Relaxed structures: NaAlSe2

In NaAlSe2, every Na atom was replaced by Li, K or Rb. Each began in the structure of NaAlSe2, and the atoms and the lattice relaxed within its symmetry.

NaAlSe2 (R-3m), relaxed in PBEsol (VASP):
{"group": "R-3m", "cell": {"a": 3.733, "c": 20.71}, "sites": [["Al", "3b", 0, 0, 0.5], ["Na", "3a", 0, 0, 0], ["Se", "6c", 0, 0, 0.2346]]}

NaAlSe2 (R-3m), relaxed in BEEF-vdW (VASP):
{"group": "R-3m", "cell": {"a": 3.789, "c": 20.877}, "sites": [["Al", "3b", 0, 0, 0.5], ["Na", "3a", 0, 0, 0], ["Se", "6c", 0, 0, 0.2347]]}

NaAlSe2 (R-3m), relaxed in SCAN (VASP):
{"group": "R-3m", "cell": {"a": 3.738, "c": 20.521}, "sites": [["Al", "3b", 0, 0, 0.5], ["Na", "3a", 0, 0, 0], ["Se", "6c", 0, 0, 0.2351]]}

LiAlSe2 (R-3m), relaxed in r2SCAN (VASP):
{"group": "R-3m", "cell": {"a": 3.685, "c": 19.057}, "sites": [["Al", "3b", 0, 0, 0.5], ["Li", "3a", 0, 0, 0], ["Se", "6c", 0, 0, 0.2418]]}

LiAlSe2 (R-3m), relaxed in PBEsol (VASP):
{"group": "R-3m", "cell": {"a": 3.668, "c": 18.974}, "sites": [["Al", "3b", 0, 0, 0.5], ["Li", "3a", 0, 0, 0], ["Se", "6c", 0, 0, 0.2425]]}

LiAlSe2 (R-3m), relaxed in BEEF-vdW (VASP):
{"group": "R-3m", "cell": {"a": 3.718, "c": 19.174}, "sites": [["Al", "3b", 0, 0, 0.5], ["Li", "3a", 0, 0, 0], ["Se", "6c", 0, 0, 0.2423]]}

LiAlSe2 (R-3m), relaxed in SCAN (VASP):
{"group": "R-3m", "cell": {"a": 3.682, "c": 19.076}, "sites": [["Al", "3b", 0, 0, 0.5], ["Li", "3a", 0, 0, 0], ["Se", "6c", 0, 0, 0.2417]]}

KAlSe2 (R-3m), relaxed in PBEsol (VASP):
{"group": "R-3m", "cell": {"a": 3.799, "c": 22.525}, "sites": [["Al", "3b", 0, 0, 0.5], ["K", "3a", 0, 0, 0], ["Se", "6c", 0, 0, 0.2281]]}

KAlSe2 (R-3m), relaxed in BEEF-vdW (VASP):
{"group": "R-3m", "cell": {"a": 3.869, "c": 22.98}, "sites": [["Al", "3b", 0, 0, 0.5], ["K", "3a", 0, 0, 0], ["Se", "6c", 0, 0, 0.2273]]}

KAlSe2 (R-3m), relaxed in SCAN (VASP):
{"group": "R-3m", "cell": {"a": 3.812, "c": 22.581}, "sites": [["Al", "3b", 0, 0, 0.5], ["K", "3a", 0, 0, 0], ["Se", "6c", 0, 0, 0.2278]]}

RbAlSe2 (R-3m), relaxed in PBEsol (VASP):
{"group": "R-3m", "cell": {"a": 3.826, "c": 23.373}, "sites": [["Al", "3b", 0, 0, 0.5], ["Rb", "3a", 0, 0, 0], ["Se", "6c", 0, 0, 0.2255]]}

RbAlSe2 (R-3m), relaxed in BEEF-vdW (VASP):
{"group": "R-3m", "cell": {"a": 3.899, "c": 23.866}, "sites": [["Al", "3b", 0, 0, 0.5], ["Rb", "3a", 0, 0, 0], ["Se", "6c", 0, 0, 0.2247]]}

RbAlSe2 (R-3m), relaxed in SCAN (VASP):
{"group": "R-3m", "cell": {"a": 3.837, "c": 23.538}, "sites": [["Al", "3b", 0, 0, 0.5], ["Rb", "3a", 0, 0, 0], ["Se", "6c", 0, 0, 0.225]]}
